SbVO4 (P-6m2)

SbVO4 was derived from SbVS4 (P-6m2; itself made from WSe2 by substitution) by replacing S by O.

PBE+D3(BJ): plane-wave DFT (VASP), gave the structure

Computing times, on virtual CPUs of a shared server
Method | k-points | One run
PBE+D3(BJ) (VASP) | 17×17×4 | 2.8 min on 2 CPUs
One run is the wall time to compute the 6-atom cell from scratch, at fixed geometry with those k-points, plus any analysis of its bands, orbitals and charges, which differs between methods.

A machine-learned potential finds that this structure, once disturbed, distorts and gains at least 511 meV per atom. The density of states is a broadened average over interpolated bands, and can be 20% or more from the value at the Fermi level itself. PBE+D3(BJ) often misses the gap of magnetic compounds like this one. Bulk SbVO4 was computed with parallel spins. At its relaxed geometry under PBE+D3(BJ), the lower of two antiparallel starts ends within 15 meV per magnetic atom, so the true order is left open.

data_SbVO4
_symmetry_space_group_name_H-M 'P-6m2'
_symmetry_Int_Tables_number 187
_cell_length_a 2.954
_cell_length_b 2.954
_cell_length_c 9.498
_cell_angle_alpha 90
_cell_angle_beta 90
_cell_angle_gamma 120
loop_
_atom_site_label
_atom_site_fract_x
_atom_site_fract_y
_atom_site_fract_z
O1 0.3333 0.6667 0.3685
O2 0.6667 0.3333 0.1166
V1 0.3333 0.6667 0
Sb1 0.6667 0.3333 0.5

Formation energy (eV/atom): PBE+D3(BJ) gives −1.192
Spin moment per atom (μB): PBE+D3(BJ) gives 0.08
Volume per atom (Å³): PBE+D3(BJ) gives 11.96
Density of states at E_F (states/eV per atom): PBE+D3(BJ) gives 0.49

It has no band gap in PBE+D3(BJ), and the states at the Fermi level are mainly V d and O p.

A sample of this composition has been made, with a cell that fits P42/mnm (quoted by Hiroi, 2015).